Relaxed structures: Ga6PAs3Sb2

One point defect at a time was put into Ga6PAs3Sb2: Ga vacancy (site 3 of 6); Ga vacancy (site 5 of 6). The perfect cell has 24 atoms. Its lattice was held, and the atoms relaxed.

Ga6PAs3Sb2 (Pmm2), relaxed in PBE (VASP):
{"group": "Pmm2", "cell": {"a": 4.151, "b": 4.153, "c": 17.562}, "sites": [["As", "1a", 0, 0, 0.2562], ["As", "1d", 0.5, 0.5, 0.0954], ["As", "1d", 0.5, 0.5, 0.4167], ["Ga", "1b", 0, 0.5, 0.176], ["Ga", "1b", 0, 0.5, 0.4967], ["Ga", "1b", 0, 0.5, 0.8302], ["Ga", "1c", 0.5, 0, 0.015], ["Ga", "1c", 0.5, 0, 0.3366], ["Ga", "1c", 0.5, 0, 0.6456], ["P", "1a", 0, 0, 0.5712], ["Sb", "1a", 0, 0, 0.9223], ["Sb", "1d", 0.5, 0.5, 0.7381]]}

A neutral Ga vacancy (site 3 of 6) in Ga6PAs3Sb2 (Pmm2), 24-atom cell, relaxed in PBE (VASP):
23
Lattice="-4.1515 4.1527 0 -4.1515 -4.1527 0 4.1515 0 17.5619" pbc="T T T"
Ga -4.151 0 0.343
Ga 0 0 0.36
As -4.151 -2.066 1.758
As -4.151 2.066 1.758
Ga -2.076 -2.076 3.243
Ga -2.076 2.076 3.243
As -6.287 0 4.64
As -2.016 0 4.64
Ga -4.151 0 5.933
As -4.151 -2.161 7.169
As -4.151 2.161 7.169
Ga -2.076 -2.076 8.577
Ga -2.076 2.076 8.577
P -2.083 0 9.949
P 2.083 0 9.949
Ga -4.151 0 11.245
Ga 0 0 11.235
Sb 0 -2.074 12.935
Sb 0 2.074 12.935
Ga -2.076 -2.076 14.575
Ga -2.076 2.076 14.575
Sb -2.081 0 16.231
Sb 2.081 0 16.231

A neutral Ga vacancy (site 5 of 6) in Ga6PAs3Sb2 (Pmm2), 24-atom cell, relaxed in PBE (VASP):
23
Lattice="-4.1515 4.1527 0 -4.1515 -4.1527 0 4.1515 0 17.5619" pbc="T T T"
Ga -4.166 0.111 0.179
Ga -0.015 0.047 0.353
As -4.166 -1.988 1.673
As -4.166 2.101 1.711
Ga -2.101 -2.07 3.14
Ga -2.081 2.082 3.14
As -6.245 -0.014 4.566
As -2.088 -0.014 4.566
Ga -4.166 -0.08 6.01
Ga -0.015 -0.057 6.002
As -4.166 -2.175 7.446
As -4.166 1.996 7.405
Ga -2.058 -2.23 8.875
Ga -2.124 1.923 8.875
P -2.013 -0.159 10.219
P 1.983 -0.159 10.219
Ga -4.166 -0.641 10.925
Sb -0.015 -1.139 12.571
Sb -0.015 1.771 13.081
Ga -1.888 -1.874 14.482
Ga -2.293 2.278 14.482
Sb -2.185 0.174 16.141
Sb 2.155 0.174 16.141
